Relaxed structures: Cu2GeSe3

In Cu2GeSe3, one Cu atom in 10 was replaced by Ti or V. All runs used one cell of 30 atoms, in which the atoms and the lattice relaxed.

Ti substituting for Cu in Cu2GeSe3 (Imm2), 1 in 10, spin-polarized, relaxed in r2SCAN:
30
Lattice="-6.1389 5.8763 -2.7537 -6.1412 -5.8779 -2.752 -8.185 -0.0025 5.5015" pbc="T T T"
Se -10.293 -0.005 -4.149
Cu -10.269 -1.991 -2.768
Cu -10.206 1.972 -2.755
Cu -6.151 1.959 -2.738
Se -12.277 -2.007 -1.454
Se -4.098 -2.002 -1.488
Se -8.188 -1.911 -1.52
Se -8.187 2.047 -1.465
Se -4.097 1.991 -1.495
Se -12.223 1.978 -1.403
Ge -4.141 -0.003 -0.199
Ge -16.403 -0.065 -0.061
Ge -12.255 -0.064 -0.053
Ge -8.164 0.085 -0.11
Cu -12.298 -3.929 -0.012
Ti -8.19 -3.906 -0.002
Cu -12.275 3.944 0.028
Cu -8.185 3.937 0.06
Se -14.319 -3.897 1.272
Se -2.057 -0.055 1.269
Se -14.349 -0.001 1.33
Se -10.167 0 1.345
Se -6.107 -0.006 1.323
Se -14.314 3.869 1.284
Se -10.24 3.872 1.296
Se -10.297 -3.901 1.359
Cu -14.305 -1.981 2.714
Cu -10.219 -1.933 2.783
Cu -10.226 1.957 2.764
Ge -8.149 -0.013 5.33

Ti substituting for Cu in Cu2GeSe3 (Imm2), 1 in 10, spin-polarized, relaxed in PBEsol (doubtful: it relaxed to a cell whose proportions differ from the given one's by over 8%):
30
Lattice="-6.1364 5.8442 -2.7198 -6.139 -5.8405 -2.7061 -8.1826 -0.0083 5.4232" pbc="T T T"
Se -10.304 -0.009 -4.061
Cu -10.267 -1.986 -2.722
Cu -6.151 1.945 -2.701
Cu -10.195 1.963 -2.721
Se -4.079 -2.012 -1.485
Se -8.181 -1.93 -1.519
Se -4.093 2 -1.505
Se -8.184 2.071 -1.466
Se -12.273 -2.018 -1.446
Se -12.231 1.979 -1.427
Ge -4.133 0.005 -0.188
Ge -8.148 0.099 -0.103
Cu -12.303 -3.909 -0.005
Ti -8.188 -3.836 0.023
Ge -16.405 -0.082 -0.045
Ge -12.247 -0.071 -0.027
Cu -12.29 3.912 0.012
Cu -8.187 3.925 0.074
Se -14.313 -3.859 1.247
Se -14.317 3.817 1.248
Se -10.254 3.813 1.244
Se -10.283 -3.869 1.302
Se -14.343 -0.009 1.326
Se -10.138 0 1.343
Se -6.104 -0.01 1.324
Se -2.065 -0.012 1.331
Cu -14.288 -1.972 2.687
Cu -10.21 -1.933 2.726
Cu -10.217 1.943 2.726
Ge -8.157 -0.021 5.276

V substituting for Cu in Cu2GeSe3 (Imm2), 1 in 10, spin-polarized, relaxed in r2SCAN:
30
Lattice="-6.1507 5.8754 -2.7505 -6.1523 -5.8623 -2.7188 -8.2016 -0.0161 5.4681" pbc="T T T"
Se -10.37 0.007 -4.122
Cu -10.304 -1.979 -2.753
Cu -10.251 1.98 -2.732
Cu -6.161 1.96 -2.728
Se -4.077 -1.99 -1.461
Se -8.195 -1.915 -1.537
Se -8.209 2.019 -1.469
Se -4.089 1.985 -1.506
Se -12.306 -2.004 -1.435
Se -12.297 1.959 -1.423
Ge -4.121 0.017 -0.183
Ge -8.153 0.067 -0.118
Cu -12.311 -3.923 0.008
V -8.213 -3.804 0.038
Ge -16.454 -0.085 -0.039
Ge -12.27 -0.07 -0.022
Cu -12.327 3.917 0.005
Cu -8.207 3.928 0.046
Se -14.336 -3.89 1.286
Se -10.285 -3.929 1.332
Se -14.377 -0.003 1.295
Se -10.117 -0.015 1.323
Se -6.11 -0.018 1.309
Se -2.075 -0.004 1.343
Se -14.359 3.869 1.292
Se -10.28 3.855 1.259
Cu -14.3 -1.96 2.706
Cu -10.228 -1.962 2.741
Cu -10.226 1.948 2.73
Ge -8.207 -0.008 5.325

V substituting for Cu in Cu2GeSe3 (Imm2), 1 in 10, spin-polarized, relaxed in PBEsol (doubtful: it relaxed to a cell whose proportions differ from the given one's by over 8%):
30
Lattice="-6.1082 5.841 -2.7232 -6.1063 -5.8277 -2.6991 -8.1431 -0.0102 5.4224" pbc="T T T"
Se -10.279 0 -4.056
Cu -10.218 -1.976 -2.725
Cu -6.126 1.943 -2.707
Cu -10.175 1.969 -2.714
Se -8.138 -1.967 -1.517
Se -4.054 -2.003 -1.469
Se -8.156 2.046 -1.468
Se -4.066 1.995 -1.51
Se -12.213 -2.008 -1.439
Se -12.217 1.987 -1.44
Se -8.165 -5.808 -1.315
Ge -4.089 0.017 -0.176
Ge -16.334 -0.071 -0.051
Ge -8.099 0.067 -0.122
Cu -12.215 -3.894 0.006
V -8.146 -3.8 0.036
Ge -12.179 -0.057 -0.03
Cu -12.243 3.906 0.005
Cu -8.15 3.912 0.057
Se -10.211 3.809 1.235
Se -10.188 -3.859 1.285
Se -14.224 -3.845 1.26
Se -14.271 -0.004 1.313
Se -10.057 -0.003 1.342
Se -6.073 -0.01 1.323
Se -14.258 3.824 1.266
Cu -14.213 -1.952 2.688
Cu -10.16 -1.938 2.72
Cu -10.153 1.942 2.719
Ge -8.149 -0.01 5.291
